Triclinic Y2Sc6AlGaN10 from first principles

Y2Sc6AlGaN10 was derived from YSc3InN5 (Cm; itself made from ScN by substitution) by replacing In by Al, then replacing 50% of the Al by Ga in an ordered pattern.

Method
PBEsol: plane-wave DFT (VASP), gave the structure
PBE0: hybrid DFT (VASP), at the PBEsol geometry
SevenNet-l3i5: machine-learned potential, relaxed for itself

Computing times, on virtual CPUs of a shared server
Method | k-points | One run
PBEsol (VASP) | 4×4×3 | 3.5 min on 4 CPUs
r2SCAN (VASP) | 4×4×3 | 3.4 min on 12 CPUs
PBE0 (VASP) | 2×2×2 | 7.2 min on 16 CPUs
SevenNet-l3i5 | n/a | 1.6 s on 1 CPU
One run is the wall time to compute the 20-atom cell from scratch, at fixed geometry with those k-points, plus any analysis of its bands, orbitals and charges, which differs between methods.

Structure
The crystal is triclinic (P1). Its primitive cell in extended XYZ format, in Å:
20
Lattice="-3.7431 -3.7127 1.5912 -0.0007 -0.001 6.3608 -5.9033 3.7714 -1.5902" pbc="T T T"
N -2.134 0.844 0.035
N -2.119 0.854 3.146
N -4.784 -0.058 4.732
N -4.794 -0.07 1.63
N -7.649 -0.781 6.364
N -7.571 -0.801 3.179
N -6.453 2.36 0.008
N -6.476 2.378 3.174
N -3.255 -2.165 6.359
N -3.313 -2.153 3.184
Sc -3.778 -3.684 1.595
Sc -3.776 -3.685 4.768
Sc -2.673 -0.69 4.769
Sc -2.677 -0.691 1.594
Sc -4.249 1.493 0
Sc -4.243 1.49 3.18
Y -6.958 0.743 1.59
Y -6.953 0.739 4.773
Ga -5.218 -1.519 6.362
Al -5.24 -1.511 3.181

Stability
At 0 K, SevenNet-l3i5 finds no imaginary vibration in a supercell of 80 atoms.

Properties
Band gap (eV): PBEsol gives 0.28, PBE0 gives 2.13
Formation energy (eV/atom): PBEsol gives −1.686, SevenNet-l3i5 gives −1.562
Volume per atom (Å³): PBEsol gives 11.46, SevenNet-l3i5 gives 11.85
Bulk modulus (GPa): SevenNet-l3i5 gives 181